Relaxed structures: ZnS

The crystal structure of ZnS was changed from P63mc (form 1) to P63mc (form 2), zinc blende or rocksalt. The composition was held, and the atoms and the lattice relaxed within each structure's symmetry.

ZnS (P63mc), started as P63mc (form 1), relaxed in PBE+D3 (GPAW):
{"group": "P6_3mc", "cell": {"a": 3.801, "c": 12.442}, "sites": [["S", "2a", 0, 0, 0.3128], ["S", "2b", "1/3", "2/3", 0.5624], ["Zn", "2a", 0, 0, 0.4999], ["Zn", "2b", "1/3", "2/3", 0.7499]]}

ZnS (F-43m), relaxed in PBE+D3 (GPAW):
{"group": "F-43m", "cell": {"a": 5.379}, "sites": [["S", "4c", 0.25, 0.25, 0.25], ["Zn", "4a", 0, 0, 0]]}

ZnS (Fm-3m), unstable to distortion according to a learned potential, relaxed in PBE+D3 (GPAW):
{"group": "Fm-3m", "cell": {"a": 5.054}, "sites": [["S", "4b", 0, 0, 0.5], ["Zn", "4a", 0, 0, 0]]}
